Relaxed structures: GeSiN2O

Biaxial strain was applied to GeSiN2O in the (010) plane. Positive strain is tensile. Indices refer to the conventional cell of the ordered crystal (Cc). The atoms and the rest of the lattice relaxed, so that the only stress is the imposed one.

GeSiN2O (Cc), -3% biaxial strain in the (010) plane, relaxed in PBEsol (VASP):
{"group": "Cc", "cell": {"a": 8.874, "b": 5.722, "c": 4.841, "beta": 90.69}, "sites": [["Ge", "4a", 0.1776, 0.1571, 0.2243], ["N", "4a", 0.2068, 0.1387, 0.8567], ["N", "4a", 0.2947, 0.3829, 0.3824], ["O", "4a", 0.4944, 0.2597, 0.8147], ["Si", "4a", 0.3265, 0.3497, 0.7292]]}

GeSiN2O (Cc), -1.5% biaxial strain in the (010) plane, relaxed in PBEsol (VASP):
{"group": "Cc", "cell": {"a": 9.011, "b": 5.685, "c": 4.916, "beta": 90.69}, "sites": [["Ge", "4a", 0.1776, 0.1573, 0.2241], ["N", "4a", 0.2103, 0.1374, 0.8618], ["N", "4a", 0.2914, 0.384, 0.387], ["O", "4a", 0.4944, 0.2653, 0.8052], ["Si", "4a", 0.3263, 0.35, 0.7293]]}

GeSiN2O (Cc), +1.5% biaxial strain in the (010) plane, relaxed in PBEsol (VASP):
{"group": "Cc", "cell": {"a": 9.286, "b": 5.606, "c": 5.066, "beta": 90.69}, "sites": [["Ge", "4a", 0.1774, 0.1579, 0.2243], ["N", "4a", 0.2166, 0.1348, 0.8716], ["N", "4a", 0.2859, 0.3858, 0.3955], ["O", "4a", 0.4941, 0.2765, 0.7859], ["Si", "4a", 0.326, 0.3504, 0.73]]}

GeSiN2O (Cc), +3% biaxial strain in the (010) plane, relaxed in PBEsol (VASP):
{"group": "Cc", "cell": {"a": 9.423, "b": 5.576, "c": 5.141, "beta": 90.69}, "sites": [["Ge", "4a", 0.1774, 0.1573, 0.2246], ["N", "4a", 0.2197, 0.1339, 0.8759], ["N", "4a", 0.2832, 0.3862, 0.3992], ["O", "4a", 0.4939, 0.2858, 0.7771], ["Si", "4a", 0.3258, 0.3513, 0.7304]]}

GeSiN2O (Cc), +3% biaxial strain in the (010) plane, other dimensions held, relaxed in PBEsol (VASP):
{"group": "Cc", "cell": {"a": 9.423, "b": 5.645, "c": 5.141, "beta": 90.69}, "sites": [["Ge", "4a", 0.1784, 0.1552, 0.2252], ["N", "4a", 0.222, 0.1331, 0.8766], ["N", "4a", 0.2807, 0.3871, 0.3995], ["O", "4a", 0.494, 0.2935, 0.7754], ["Si", "4a", 0.3249, 0.3533, 0.7306]]}
